Relaxed structures from a DFT study of interstitial H in Si3N4 (P63/m)

They can include metastable forms and reference structures, such as a clean host or a free molecule. Learned potentials proposed many of the starting structures, and made any amorphous part.

A periodic cell (HN48Si36, charge +1), relaxed in r2SCAN:
85
Lattice="3.8028 -6.5866 5.8122 -7.6055 0 5.8122 -3.8028 -6.5866 -5.8122" pbc="T T T"
N -2.787 -8.767 -2.175
N -6.19 -6.384 -2.176
N -2.424 -4.621 -2.177
N -1.014 -11.005 -0.724
Si -3.605 -9.267 -0.726
N -5.181 -8.561 -0.723
N -9.006 -6.798 -0.723
N -1.411 -6.794 -0.722
Si -6.216 -5.435 -0.724
Si -1.587 -5.058 -0.721
N -4.82 -4.405 -0.725
N -1.378 -1.977 -0.725
N 0.002 -8.785 0.593
Si -0.208 -10.591 0.743
N -2.794 -8.766 0.734
Si -6.013 -8.105 0.726
Si -8.986 -7.747 0.727
Si -1.456 -7.698 0.747
N -6.188 -6.382 0.73
N -2.427 -4.624 0.731
Si -4.011 -3.913 0.729
N -3.8 -2.197 0.713
Si -2.209 -1.523 0.729
N -7.603 -8.784 0.76
Si -2.43 -12.028 2.186
Si -5.392 -11.663 2.179
N -3.803 -10.983 2.183
N -1.023 -10.996 2.189
Si -3.599 -9.273 2.19
N -5.181 -8.565 2.182
N -9.005 -6.796 2.182
N -1.401 -6.789 2.192
Si -6.214 -5.43 2.179
Si 1.38 -5.421 2.189
Si -9.182 -5.071 2.19
Si -1.59 -5.054 2.187
N -7.598 -4.394 2.183
N -4.818 -4.407 2.182
N 0.001 -4.389 2.183
Si -7.379 -2.683 2.187
Si 0.207 -2.672 2.179
N -1.377 -1.974 2.182
N -6.223 -11.207 3.637
Si -7.809 -10.53 3.625
Si -0.204 -10.503 3.64
N -2.784 -8.765 3.634
N 0.002 -8.784 3.566
Si -5.988 -8.089 3.625
Si 1.594 -8.104 3.64
Si -9.014 -7.732 3.625
Si -1.383 -7.746 3.642
N -6.194 -6.378 3.637
N 1.412 -6.381 3.634
N -2.428 -4.621 3.637
Si -4.01 -3.911 3.635
N -6.585 -2.174 3.637
N -3.8 -2.197 3.638
Si -2.211 -1.522 3.635
Si -5.179 -1.159 3.635
N -7.604 -8.782 3.718
Si -5.381 -11.666 5.085
N -3.798 -10.982 5.09
Si -3.58 -9.271 5.09
N -5.171 -8.554 5.088
N -1.399 -6.797 5.088
Si -6.218 -5.419 5.085
Si 1.373 -5.438 5.09
Si -1.593 -5.072 5.089
N -7.603 -4.39 5.091
N -4.818 -4.406 5.089
N 0 -4.394 5.091
Si -7.393 -2.672 5.089
H -7.617 -8.767 5.31
N -6.22 -11.216 6.545
N -2.785 -8.76 6.542
Si -1.378 -7.744 6.542
N -6.188 -6.371 6.545
N 1.417 -6.383 6.542
N -2.427 -4.624 6.542
Si -4.007 -3.914 6.539
N -6.588 -2.173 6.542
Si -5.931 -8.064 6.555
N -5.174 -8.567 8.002
N -1.402 -6.797 7.994
N -4.821 -4.405 7.994

A periodic cell (HN48Si36, charge -1), relaxed in r2SCAN:
85
Lattice="3.8028 -6.5866 5.8122 -7.6055 0 5.8122 -3.8028 -6.5866 -5.8122" pbc="T T T"
N -2.786 -8.754 -2.18
N -6.245 -6.404 -2.179
N -2.403 -4.709 -2.141
N -8.99 -6.828 -0.751
Si -6.181 -5.41 -0.755
N -4.78 -4.403 -0.794
N -0.99 -10.972 -0.657
Si -3.591 -9.259 -0.725
N -5.181 -8.558 -0.734
N -1.402 -6.808 -0.716
Si -1.584 -5.097 -0.706
N -1.372 -1.955 -0.727
N -7.6 -8.779 0.712
N -2.804 -8.75 0.732
N -0.003 -8.738 0.653
Si -6.013 -8.094 0.719
Si -8.981 -7.743 0.72
Si -1.387 -7.75 0.73
N -6.183 -6.369 0.708
N -2.419 -4.613 0.733
Si -4.014 -3.927 0.679
N -3.813 -2.208 0.736
Si -2.227 -1.525 0.72
Si -0.124 -10.478 0.89
Si -2.51 -12.047 2.177
Si -5.441 -11.666 2.174
N -3.867 -10.982 2.173
N -1.158 -11.034 2.18
H 0.685 -10.002 2.179
Si -3.605 -9.272 2.178
N -5.185 -8.547 2.175
N -8.986 -6.806 2.178
N -1.42 -6.789 2.183
Si -6.224 -5.427 2.166
Si 1.393 -5.41 2.189
Si -9.199 -5.078 2.178
Si -1.589 -5.066 2.183
N -7.605 -4.387 2.174
N -4.812 -4.425 2.157
N 0 -4.383 2.185
Si -7.412 -2.672 2.175
Si 0.209 -2.666 2.179
N -1.377 -1.966 2.173
Si -0.131 -10.471 3.473
N -6.247 -11.227 3.633
N -7.599 -8.785 3.623
N -2.804 -8.754 3.626
Si -6.016 -8.103 3.632
Si 1.579 -8.068 3.641
Si -8.977 -7.745 3.636
Si -1.401 -7.734 3.643
N -6.196 -6.374 3.629
N 1.434 -6.343 3.646
N -2.423 -4.613 3.633
Si -4.013 -3.927 3.615
N -6.593 -2.186 3.628
N -3.804 -2.217 3.61
Si -2.221 -1.528 3.627
Si -5.181 -1.179 3.617
Si -7.821 -10.5 3.686
N -0.012 -8.724 3.715
Si -5.376 -11.697 5.058
N -3.792 -10.987 5.064
Si -3.599 -9.27 5.079
N -5.176 -8.546 5.087
N -1.451 -6.782 5.093
Si -6.222 -5.421 5.082
Si 1.419 -5.398 5.111
Si -1.591 -5.061 5.089
N -7.605 -4.39 5.098
N -4.822 -4.403 5.078
N 0.002 -4.387 5.091
Si -7.402 -2.674 5.084
N -6.205 -11.313 6.493
N -2.793 -8.771 6.534
Si -6.023 -8.08 6.534
Si -1.388 -7.751 6.529
N -6.176 -6.354 6.543
N 1.352 -6.398 6.531
N -2.45 -4.62 6.532
Si -4.021 -3.902 6.542
N -6.586 -2.173 6.536
N -5.18 -8.521 7.995
N -1.426 -6.804 7.984
N -4.819 -4.386 8.009

A periodic cell (HN48Si36, atomic moments summing to 0.6 μB), relaxed in r2SCAN:
85
Lattice="3.8028 -6.5866 5.8122 -7.6055 0 5.8122 -3.8028 -6.5866 -5.8122" pbc="T T T"
N -2.787 -8.763 -2.18
N -6.213 -6.391 -2.181
N -2.432 -4.675 -2.165
N -1.015 -10.991 -0.708
Si -3.596 -9.262 -0.728
N -5.181 -8.558 -0.73
N -9.005 -6.812 -0.738
N -1.404 -6.803 -0.723
Si -6.216 -5.431 -0.735
Si -1.589 -5.083 -0.715
N -4.816 -4.412 -0.746
N -1.373 -1.965 -0.725
N -7.604 -8.786 0.721
N -2.792 -8.762 0.727
N 0.002 -8.769 0.684
Si -6.015 -8.105 0.723
Si -8.984 -7.75 0.721
Si -1.393 -7.744 0.726
N -6.199 -6.38 0.721
N -2.43 -4.623 0.729
Si -4.018 -3.921 0.713
N -3.808 -2.203 0.723
Si -2.219 -1.523 0.727
Si -0.19 -10.507 0.763
Si -2.454 -12.033 2.178
Si -5.411 -11.662 2.175
N -3.825 -10.982 2.177
N -1.067 -11.008 2.178
H 0.777 -9.763 2.176
Si -3.6 -9.268 2.178
N -5.181 -8.555 2.176
N -9.003 -6.809 2.178
N -1.407 -6.796 2.18
Si -6.232 -5.432 2.173
Si 1.382 -5.42 2.181
Si -9.204 -5.09 2.177
Si -1.593 -5.069 2.181
N -7.619 -4.392 2.176
N -4.827 -4.416 2.171
N -0.004 -4.389 2.179
Si -7.401 -2.679 2.176
Si 0.208 -2.672 2.178
N -1.377 -1.97 2.177
N -6.238 -11.217 3.63
Si -7.818 -10.504 3.645
Si -0.193 -10.503 3.595
N -7.602 -8.788 3.634
N -2.79 -8.765 3.628
Si -6.015 -8.105 3.627
Si 1.595 -8.078 3.647
Si -8.984 -7.751 3.634
Si -1.397 -7.737 3.637
N -6.202 -6.38 3.629
N 1.413 -6.363 3.637
N -2.431 -4.623 3.631
Si -4.016 -3.92 3.624
N -6.593 -2.181 3.628
N -3.804 -2.207 3.621
Si -2.216 -1.525 3.63
Si -5.184 -1.168 3.623
N -0.002 -8.764 3.679
Si -5.388 -11.678 5.068
N -3.804 -10.984 5.078
Si -3.594 -9.269 5.081
N -5.174 -8.552 5.081
N -1.425 -6.791 5.088
Si -6.227 -5.425 5.079
Si 1.387 -5.418 5.094
Si -1.596 -5.066 5.086
N -7.61 -4.391 5.085
N -4.825 -4.409 5.081
N -0.004 -4.39 5.087
Si -7.397 -2.676 5.084
N -6.234 -11.268 6.518
N -2.79 -8.768 6.536
Si -6.008 -8.081 6.522
Si -1.386 -7.748 6.535
N -6.193 -6.366 6.537
N 1.39 -6.388 6.534
N -2.438 -4.623 6.535
Si -4.018 -3.912 6.537
N -6.588 -2.178 6.536
N -5.181 -8.534 7.991
N -1.416 -6.8 7.987
N -4.823 -4.404 7.995

A periodic cell (HN48Si36, charge -1), relaxed in r2SCAN:
85
Lattice="3.8028 -6.5866 5.8122 -7.6055 0 5.8122 -3.8028 -6.5866 -5.8122" pbc="T T T"
N -2.786 -8.735 -2.152
N -6.195 -6.367 -2.161
N -2.438 -4.601 -2.162
N -1.038 -10.978 -0.726
Si -3.592 -9.241 -0.708
N -5.17 -8.523 -0.707
N -9.025 -6.762 -0.722
N -1.439 -6.762 -0.704
Si -6.226 -5.411 -0.71
Si -1.591 -5.037 -0.705
N -4.817 -4.401 -0.702
N -1.387 -1.974 -0.706
Si -0.234 -10.492 0.734
N -0.029 -8.781 0.735
N -7.593 -8.707 0.711
N -2.793 -8.746 0.749
Si -6.004 -8.059 0.738
Si -8.999 -7.704 0.737
Si -1.392 -7.717 0.748
N -6.185 -6.341 0.747
Si -3.992 -3.897 0.749
N -3.803 -2.175 0.745
N -2.401 -4.585 0.758
Si -2.198 -1.512 0.755
Si -2.438 -12.004 2.2
Si -5.42 -11.63 2.196
N -3.819 -10.96 2.208
N -1.031 -10.988 2.197
Si -3.6 -9.242 2.199
N -5.178 -8.521 2.194
N -9.023 -6.761 2.195
N -1.442 -6.784 2.201
Si -6.218 -5.39 2.195
Si -9.202 -5.035 2.194
Si -1.501 -5.045 2.202
N -7.608 -4.364 2.188
N -4.811 -4.383 2.196
N 0.1 -4.444 2.196
Si 0.264 -2.742 2.195
Si -7.426 -2.64 2.197
N -1.35 -1.986 2.199
N -6.254 -11.165 3.645
Si -0.221 -10.489 3.65
Si -7.829 -10.414 3.646
N -6.177 -6.337 3.638
N -2.405 -4.587 3.644
Si -3.996 -3.897 3.649
N -3.8 -2.174 3.642
N -6.602 -2.137 3.639
Si -2.195 -1.512 3.641
Si -5.186 -1.133 3.642
N -0.029 -8.78 3.66
N -7.595 -8.707 3.679
N -2.793 -8.75 3.655
Si -6.005 -8.057 3.651
Si 1.561 -8.109 3.664
Si -9.003 -7.705 3.655
Si -1.391 -7.718 3.651
N 1.31 -6.408 3.713
Si -5.412 -11.627 5.093
N -3.811 -10.963 5.101
Si -3.599 -9.245 5.104
N -5.184 -8.558 5.094
N -1.438 -6.772 5.111
Si -6.233 -5.402 5.104
Si 1.354 -5.424 5.101
Si -1.603 -5.043 5.109
N -7.608 -4.359 5.076
N -4.819 -4.375 5.107
N -0.014 -4.366 5.134
Si -7.4 -2.646 5.098
Si -6.044 -8.107 6.539
N -6.281 -6.402 6.484
N -6.592 -2.138 6.54
N -6.249 -11.191 6.55
N -2.799 -8.739 6.561
Si -1.388 -7.723 6.558
N 1.412 -6.368 6.569
N -2.447 -4.578 6.56
Si -4.018 -3.826 6.557
N -5.249 -8.618 8.006
N -1.398 -6.767 8.006
H -4.517 -6.327 8.014
Si -5.882 -5.587 8.008
N -4.892 -4.12 8.005

A periodic cell (HN96Si72, charge +1), relaxed in r2SCAN:
169
Lattice="0 13.1731 0 11.4083 6.5866 0 -3.8028 6.5866 -11.6244" pbc="T T T"
N 7.605 17.565 -11.031
N -2.419 8.547 -10.895
N 1.014 11.002 -10.897
N 3.803 10.979 -10.898
Si -2.129 11.703 -10.883
Si 5.395 11.653 -10.896
Si 2.423 12.019 -10.897
N -2.388 13.393 -10.894
N 5.218 13.382 -10.897
N 1.372 15.143 -10.898
Si 7.396 15.754 -10.883
Si -0.209 15.851 -10.896
N -2.784 17.588 -10.898
N 0 17.565 -10.896
N 4.807 17.583 -10.894
Si 1.59 18.241 -10.896
Si -1.38 18.603 -10.896
Si 6.142 18.653 -10.883
N 1.413 19.965 -10.897
N 5.177 21.725 -10.897
Si 3.592 22.436 -10.896
N -1.408 6.379 -9.442
Si -1.58 8.097 -9.434
N 0.005 8.777 -9.445
N 2.786 8.764 -9.444
Si 0.223 10.488 -9.441
N -1.373 11.199 -9.438
N 6.229 11.205 -9.444
N 2.393 12.967 -9.444
Si -2.418 14.344 -9.434
Si 5.168 14.324 -9.441
Si 2.203 14.689 -9.444
N -1.016 15.352 -9.442
N 3.796 15.368 -9.445
N 6.582 15.351 -9.438
Si 3.999 17.08 -9.434
N 2.425 17.791 -9.442
N 6.199 19.559 -9.438
Si 1.39 20.911 -9.444
Si 6.018 21.297 -9.441
N 7.608 21.962 -9.445
Si 7.816 23.682 -9.444
N 7.606 17.565 -8.055
Si -1.382 5.429 -7.989
N -2.423 8.555 -7.989
Si 3.593 9.263 -7.99
N 1.015 11 -7.992
N 3.803 10.979 -7.992
Si -2.211 11.664 -7.985
Si 5.394 11.655 -7.99
Si 2.422 12.018 -7.99
N -2.393 13.385 -7.989
N 5.215 13.382 -7.992
N 1.375 15.143 -7.991
Si -0.207 15.849 -7.989
Si 7.404 15.844 -7.985
N 0 17.565 -7.982
N 4.817 17.582 -7.989
Si 1.589 18.243 -7.989
Si 6.216 18.601 -7.985
N 1.411 19.966 -7.991
N 5.178 21.728 -7.991
N 8.624 24.172 -7.991
N -1.408 6.379 -6.537
Si 1.384 7.745 -6.54
Si -1.587 8.103 -6.533
N 0.001 8.784 -6.539
N 2.785 8.764 -6.538
Si 0.208 10.5 -6.538
Si 7.813 10.5 -6.54
N -1.382 11.203 -6.54
N 6.23 11.204 -6.539
N 2.394 12.967 -6.539
Si 5.186 14.331 -6.538
Si 2.212 14.691 -6.54
N -1.016 15.353 -6.536
N 3.803 15.369 -6.539
N 6.59 15.356 -6.54
Si 4.008 17.084 -6.533
N 2.425 17.791 -6.536
N 6.2 19.55 -6.54
Si 8.988 20.921 -6.533
Si 6.014 21.277 -6.537
N 7.605 21.956 -6.539
N 0 4.392 -5.056
Si 1.591 5.073 -5.088
Si -1.385 5.429 -5.088
N 1.41 6.796 -5.085
N 5.178 8.554 -5.087
Si 3.595 9.263 -5.087
N 1.015 11 -5.088
N 3.803 10.979 -5.086
N 8.622 10.997 -5.086
Si 5.393 11.656 -5.087
Si 2.421 12.017 -5.087
N 5.215 13.382 -5.087
N 1.377 15.143 -5.085
N 8.981 15.141 -5.083
Si -0.205 15.847 -5.088
Si 7.397 15.848 -5.083
N 4.819 17.586 -5.084
N 7.606 17.565 -5.099
Si 9.197 18.243 -5.083
Si 6.223 18.604 -5.083
N 9.018 19.968 -5.083
N -1.02 2.179 -3.634
N 2.427 4.615 -3.634
N 6.198 6.38 -3.632
Si 1.383 7.751 -3.638
Si 6.01 8.104 -3.633
N 0.001 8.787 -3.631
N 2.786 8.764 -3.633
N 7.602 8.782 -3.631
Si 0.21 10.505 -3.633
Si 7.809 10.497 -3.638
N 6.23 11.205 -3.634
N 2.393 12.967 -3.634
N 10.002 12.969 -3.634
Si 5.19 14.327 -3.633
Si 2.218 14.688 -3.638
Si 9.82 14.7 -3.632
N 3.806 15.366 -3.631
N 6.588 15.352 -3.632
Si 4.018 17.08 -3.633
N 10.031 17.79 -3.632
Si 8.98 20.915 -3.633
Si -0.206 2.642 -2.192
Si 1.619 5.089 -2.192
Si 6.225 5.432 -2.179
N 1.409 6.799 -2.179
N 5.177 8.556 -2.18
Si 3.595 9.264 -2.182
N 1.018 11 -2.18
N 3.803 10.979 -2.179
N 8.619 10.995 -2.179
Si 5.393 11.656 -2.182
Si 2.422 12.017 -2.182
Si 9.996 12.032 -2.192
N 5.215 13.38 -2.18
N 1.381 15.142 -2.179
N 8.98 15.142 -2.179
Si 7.395 15.849 -2.179
N 4.819 17.586 -2.179
N 7.606 17.565 -2.181
Si 9.197 18.24 -2.179
N 9.018 19.967 -2.179
N 0 4.392 -2.1
Si 4.025 3.905 -0.728
N 2.434 4.627 -0.725
N 6.197 6.38 -0.726
Si 8.975 7.736 -0.727
Si 1.385 7.76 -0.73
Si 6.006 8.103 -0.726
N 0.001 8.788 -0.725
N 2.788 8.765 -0.726
N 7.601 8.781 -0.725
N 10.396 8.753 -0.725
Si 0.211 10.508 -0.727
Si 7.8 10.493 -0.73
N 6.228 11.206 -0.726
N 2.393 12.965 -0.727
N 9.988 12.969 -0.725
Si 5.192 14.324 -0.726
Si 2.224 14.683 -0.73
Si 9.818 14.707 -0.727
N 3.807 15.366 -0.725
N 6.588 15.352 -0.725
N 10.032 17.79 -0.726
H -0.001 4.393 -0.498

A periodic cell (HN96Si72, charge -1), relaxed in r2SCAN:
169
Lattice="0 13.1731 0 11.4083 6.5866 0 -3.8028 6.5866 -11.6244" pbc="T T T"
N 7.591 17.622 -10.969
N -2.405 8.449 -10.937
N 1.012 10.986 -10.898
N 3.791 10.967 -10.896
Si -2.226 11.679 -10.899
Si 5.38 11.65 -10.897
Si 2.41 12.008 -10.899
N -2.388 13.405 -10.896
N 5.157 13.358 -10.901
N 1.357 15.123 -10.903
Si -0.214 15.845 -10.898
N -2.787 17.588 -10.898
N 0.007 17.555 -10.903
N 4.802 17.598 -10.894
Si 1.595 18.239 -10.9
Si -1.372 18.595 -10.899
Si 6.209 18.616 -10.903
N 1.415 19.965 -10.904
N 5.178 21.738 -10.899
Si 3.588 22.427 -10.903
Si 7.474 15.874 -10.729
N -1.378 6.359 -9.443
Si -1.594 8.087 -9.443
N 2.787 8.75 -9.448
N -0.002 8.784 -9.445
Si 0.193 10.5 -9.444
N -1.375 11.241 -9.44
N 6.222 11.202 -9.444
N 2.369 12.955 -9.444
Si -2.421 14.343 -9.439
Si 5.1 14.296 -9.443
Si 2.174 14.679 -9.442
N 6.443 15.31 -9.442
N -1.019 15.361 -9.437
N 3.744 15.364 -9.443
H 8.289 16.328 -9.443
Si 4.005 17.076 -9.443
N 2.418 17.788 -9.444
N 6.18 19.565 -9.442
Si 1.375 20.915 -9.447
Si 6.01 21.284 -9.443
N 7.601 21.964 -9.443
Si 7.81 23.68 -9.443
Si 7.473 15.874 -8.154
Si -1.372 5.422 -7.987
N -2.405 8.45 -7.95
Si 3.589 9.253 -7.994
N 1.011 10.985 -7.988
N 3.79 10.967 -7.993
Si -2.226 11.679 -7.981
Si 5.38 11.65 -7.991
Si 2.409 12.008 -7.99
N -2.385 13.405 -7.982
N 5.156 13.357 -7.984
N 1.358 15.123 -7.98
Si -0.214 15.845 -7.975
N 0.007 17.554 -7.981
N 4.801 17.599 -7.993
Si 1.594 18.238 -7.988
Si 6.21 18.615 -7.982
N 1.414 19.964 -7.991
N 5.178 21.738 -7.988
N 8.621 24.175 -7.989
N 7.591 17.62 -7.914
Si 5.227 14.349 -6.561
N 6.62 15.362 -6.601
N -1.373 6.344 -6.517
Si 1.384 7.737 -6.535
Si -1.582 8.062 -6.518
N 0.003 8.771 -6.524
N 2.79 8.755 -6.536
Si 0.201 10.489 -6.536
Si 7.814 10.502 -6.536
N -1.372 11.214 -6.534
N 6.228 11.203 -6.542
N 2.381 12.959 -6.54
Si 2.222 14.685 -6.537
N -1.021 15.355 -6.517
N 3.812 15.365 -6.542
Si 4.016 17.081 -6.54
N 2.426 17.783 -6.533
N 6.167 19.568 -6.526
Si 8.985 20.925 -6.524
Si 6.007 21.286 -6.531
N 7.599 21.96 -6.532
N 0.011 4.375 -5.067
Si 1.596 5.06 -5.078
Si -1.368 5.41 -5.071
N 1.418 6.786 -5.081
N 5.179 8.566 -5.075
Si 3.594 9.263 -5.083
N 1.018 10.987 -5.083
N 3.803 10.979 -5.09
N 8.626 10.993 -5.081
Si 5.396 11.662 -5.091
Si 2.417 12.013 -5.09
N 5.227 13.385 -5.099
N 1.383 15.13 -5.083
N 8.985 15.134 -5.082
Si -0.201 15.835 -5.061
Si 7.396 15.841 -5.137
N 4.819 17.585 -5.085
N 7.607 17.565 -5.07
Si 9.193 18.241 -5.081
Si 6.225 18.602 -5.085
N 9.014 19.97 -5.074
N 6.593 15.353 -3.655
N -1.009 2.172 -3.606
N 2.434 4.616 -3.625
N 6.191 6.379 -3.629
Si 1.382 7.739 -3.63
Si 6.018 8.103 -3.628
N -0.002 8.775 -3.629
N 2.787 8.757 -3.632
N 7.608 8.78 -3.627
Si 0.207 10.493 -3.63
Si 7.818 10.496 -3.629
N 6.235 11.203 -3.64
N 2.397 12.957 -3.636
N 10.002 12.96 -3.628
Si 5.196 14.33 -3.647
Si 2.216 14.684 -3.63
Si 9.812 14.686 -3.633
N 3.807 15.363 -3.637
Si 4.016 17.079 -3.633
N 10.037 17.795 -3.627
Si 8.996 20.918 -3.615
N 0.002 4.388 -2.186
Si 1.588 5.064 -2.173
Si 6.22 5.429 -2.177
N 1.408 6.793 -2.176
N 5.183 8.547 -2.174
Si 3.601 9.251 -2.18
N 1.019 10.992 -2.18
N 3.813 10.963 -2.195
N 8.622 10.998 -2.177
Si 5.4 11.651 -2.187
Si 2.432 11.997 -2.191
Si 10.03 12.014 -2.171
N 5.225 13.376 -2.192
N 1.382 15.13 -2.183
N 8.979 15.153 -2.187
Si 7.395 15.853 -2.199
N 4.822 17.576 -2.178
N 7.606 17.57 -2.176
Si 9.197 18.25 -2.174
N 9.027 19.974 -2.163
Si -0.208 2.664 -2.124
Si 4.004 3.903 -0.726
N 2.43 4.625 -0.721
N 6.183 6.374 -0.725
Si 1.377 7.751 -0.728
Si 9.03 7.761 -0.701
Si 6.026 8.099 -0.721
N -0.008 8.786 -0.728
N 2.779 8.77 -0.731
N 7.616 8.778 -0.719
N 10.426 8.773 -0.66
Si 0.206 10.502 -0.725
Si 7.818 10.494 -0.721
N 6.228 11.197 -0.732
N 2.43 12.93 -0.745
N 9.969 12.982 -0.734
Si 5.189 14.326 -0.737
Si 2.222 14.649 -0.746
Si 9.806 14.699 -0.733
N 6.592 15.345 -0.739
N 3.806 15.358 -0.741
N 10.031 17.791 -0.722

A periodic cell (HN96Si72, atomic moments summing to 0.6 μB), relaxed in r2SCAN:
169
Lattice="0 13.1731 0 11.4083 6.5866 0 -3.8028 6.5866 -11.6244" pbc="T T T"
N -2.427 8.504 -10.914
N 1.014 10.995 -10.897
N 3.799 10.975 -10.896
Si -2.205 11.683 -10.911
Si 5.39 11.655 -10.896
Si 2.418 12.015 -10.898
N -2.392 13.398 -10.9
N 5.196 13.375 -10.898
N 1.369 15.135 -10.899
Si -0.209 15.847 -10.899
Si 7.413 15.846 -10.865
N -2.786 17.588 -10.898
N 0.005 17.561 -10.9
N 4.815 17.588 -10.897
N 7.605 17.586 -10.941
Si 1.593 18.242 -10.899
Si -1.376 18.598 -10.9
Si 6.21 18.614 -10.902
N 1.41 19.967 -10.898
N 5.177 21.73 -10.896
Si 3.591 22.433 -10.898
N -1.396 6.367 -9.443
Si -1.595 8.085 -9.443
N -0.009 8.784 -9.444
N 2.782 8.761 -9.445
H -3.019 9.996 -9.445
Si 0.207 10.499 -9.444
N -1.372 11.236 -9.443
N 6.227 11.206 -9.443
N 2.386 12.963 -9.444
Si -2.421 14.342 -9.443
Si 5.157 14.319 -9.443
Si 2.199 14.687 -9.444
N 6.545 15.342 -9.443
N -1.017 15.355 -9.442
N 3.785 15.368 -9.444
Si 4.008 17.083 -9.444
N 2.426 17.792 -9.444
N 6.195 19.556 -9.444
Si 1.378 20.917 -9.445
Si 6.014 21.283 -9.444
N 7.603 21.962 -9.444
Si 7.813 23.679 -9.444
Si -1.376 5.424 -7.987
N -2.427 8.504 -7.973
Si 3.591 9.26 -7.992
N 1.014 10.994 -7.991
N 3.799 10.975 -7.992
Si -2.205 11.682 -7.975
Si 5.39 11.654 -7.99
Si 2.418 12.015 -7.991
N -2.392 13.397 -7.987
N 5.196 13.375 -7.989
N 1.37 15.134 -7.988
Si -0.209 15.846 -7.986
Si 7.413 15.846 -8.021
N 0.005 17.56 -7.986
N 4.815 17.589 -7.992
Si 1.593 18.241 -7.99
Si 6.211 18.613 -7.986
N 1.41 19.967 -7.992
N 5.176 21.73 -7.991
N 8.623 24.174 -7.99
N 7.605 17.585 -7.947
N 6.595 15.353 -6.551
N -1.393 6.366 -6.53
Si 1.385 7.74 -6.537
Si -1.585 8.086 -6.524
N 0.001 8.778 -6.535
N 2.787 8.761 -6.537
Si 0.21 10.494 -6.535
Si 7.814 10.503 -6.537
N -1.37 11.211 -6.533
N 6.229 11.206 -6.539
N 2.389 12.963 -6.539
Si 5.193 14.334 -6.542
Si 2.214 14.688 -6.539
N -1.018 15.353 -6.531
N 3.804 15.368 -6.54
Si 4.013 17.084 -6.538
N 2.429 17.791 -6.537
N 6.186 19.559 -6.534
Si 8.986 20.926 -6.53
Si 6.011 21.284 -6.536
N 7.603 21.96 -6.536
N 0.006 4.386 -5.076
Si 1.595 5.067 -5.083
Si -1.375 5.423 -5.078
N 1.414 6.792 -5.084
N 5.179 8.56 -5.082
Si 3.594 9.262 -5.084
N 1.02 10.993 -5.084
N 3.804 10.979 -5.086
N 8.626 10.997 -5.083
Si 5.395 11.658 -5.086
Si 2.421 12.015 -5.086
N 5.217 13.382 -5.088
N 1.378 15.138 -5.085
N 8.983 15.14 -5.082
Si -0.205 15.844 -5.078
Si 7.397 15.846 -5.096
N 4.821 17.584 -5.085
N 7.607 17.566 -5.083
Si 9.197 18.244 -5.08
Si 6.224 18.604 -5.084
N 9.015 19.97 -5.082
N -1.014 2.175 -3.625
N 2.431 4.619 -3.631
N 6.195 6.38 -3.632
Si 1.383 7.743 -3.633
Si 6.016 8.105 -3.631
N 0 8.781 -3.631
N 2.787 8.762 -3.632
N 7.606 8.782 -3.631
Si 0.21 10.498 -3.631
Si 7.816 10.499 -3.631
N 6.233 11.205 -3.634
N 2.396 12.964 -3.634
N 10.001 12.965 -3.63
Si 5.189 14.33 -3.636
Si 2.214 14.689 -3.633
Si 9.817 14.69 -3.63
N 3.805 15.367 -3.633
N 6.59 15.352 -3.637
Si 4.015 17.084 -3.632
N 10.035 17.794 -3.629
Si 8.99 20.918 -3.627
Si -0.208 2.672 -2.167
N 0.002 4.391 -2.177
Si 1.592 5.07 -2.181
Si 6.223 5.431 -2.179
N 1.409 6.796 -2.179
N 5.18 8.553 -2.178
Si 3.597 9.259 -2.181
N 1.019 10.997 -2.18
N 3.808 10.973 -2.186
N 8.624 10.998 -2.178
Si 5.397 11.655 -2.182
Si 2.427 12.01 -2.184
Si 10.027 12.017 -2.177
N 5.218 13.38 -2.182
N 1.378 15.139 -2.182
N 8.98 15.147 -2.181
Si 7.396 15.85 -2.183
N 4.823 17.581 -2.179
N 7.606 17.567 -2.178
Si 9.197 18.245 -2.177
N 9.019 19.969 -2.175
Si 4.013 3.909 -0.728
N 2.433 4.625 -0.728
N 6.191 6.377 -0.726
Si 8.996 7.747 -0.721
Si 1.38 7.754 -0.732
Si 6.016 8.102 -0.725
N -0.003 8.788 -0.728
N 2.784 8.767 -0.729
N 7.607 8.781 -0.724
N 10.399 8.764 -0.711
Si 0.208 10.504 -0.726
Si 7.815 10.497 -0.726
N 6.231 11.204 -0.728
N 2.409 12.954 -0.733
N 9.989 12.974 -0.729
Si 5.187 14.328 -0.729
Si 2.218 14.674 -0.738
Si 9.814 14.698 -0.728
N 6.589 15.35 -0.728
N 3.804 15.366 -0.729
N 10.032 17.793 -0.724
